Relaxed structures: Ni7Al2Ge2

In Ni7Al2Ge2, every Ge atom was replaced by Si, Sn or Pb. Each began in the structure of Ni7Al2Ge2, and the atoms and the lattice relaxed within its symmetry.

Ni7Al2Pb2 (P-6m2), held on the lattice of Ni7Al2Ge2, relaxed in PBEsol (VASP):
{"group": "P-6m2", "cell": {"a": 3.936, "c": 9.799}, "sites": [["Al", "1e", "2/3", "1/3", 0], ["Al", "1f", "2/3", "1/3", 0.5], ["Ni", "1c", "1/3", "2/3", 0], ["Ni", "2g", 0, 0, 0.1191], ["Ni", "2g", 0, 0, 0.3838], ["Ni", "2i", "2/3", "1/3", 0.2321], ["Pb", "2h", "1/3", "2/3", 0.2873]]}
